KLaC2O6 (Cm)

The starting structure is that of BaTiO3 (R3m), with Ti replaced by C and Ba replaced by equal parts of K and La in one ordered arrangement.

How was it computed?
VASP relaxed the cell in PBEsol, with PBE PAW potentials (C, O, K_sv, La), a 520 eV cutoff, Gaussian smearing of 0.02 eV. A copy was also relaxed with the machine-learned potential MACE-MPA-0+D3(BJ).

Computing times, on virtual CPUs of a shared server
Method | k-points | One run
PBEsol (VASP) | 7×7×4 | 3.7 min on 1 CPU
MACE-MPA-0+D3(BJ) | n/a | under 1 s on 1 CPU
One run is the wall time to compute the 10-atom cell from scratch, at fixed geometry with those k-points, plus any analysis of its bands, orbitals and charges, which differs between methods.

The formation energy's elemental references include diamond-cubic C.

Where are the atoms?
The crystal is monoclinic (Cm). Its primitive cell in JSON:
{"lattice_angstrom": [[3.1634, -2.5904, -0.3554], [3.1634, 2.5904, -0.3554], [-1.0464, 0.0, 8.271]], "species": ["C", "C", "O", "O", "O", "O", "O", "O", "K", "La"], "fractional": [[0.3953, 0.3953, 0.2743], [0.3978, 0.3978, 0.8311], [0.106, 0.5321, 0.1949], [0.5321, 0.106, 0.1949], [0.5164, 0.5164, 0.4162], [0.0979, 0.5335, 0.775], [0.5335, 0.0979, 0.775], [0.5609, 0.5609, 0.9614], [0.9465, 0.9465, 0.5281], [0.9714, 0.9714, 0.0202]]}

What does the calculation predict?
Method | Band gap (eV) | Formation energy (eV/atom) | Volume per atom (Å³) | Bulk modulus (GPa)
PBEsol | 4.09 | −2.213 | 13.36 | 37
MACE-MPA-0+D3(BJ) | n/a | −2.350 | 13.86 | 32

In PBEsol the gap is indirect; the valence edge is mainly O p; the conduction edge is mainly La f.

What is known of its stability?
At 0 K, PBEsol finds no imaginary vibration at the zone centre, though MACE-MPA-0+D3(BJ) finds a vibration that is very soft or unstable.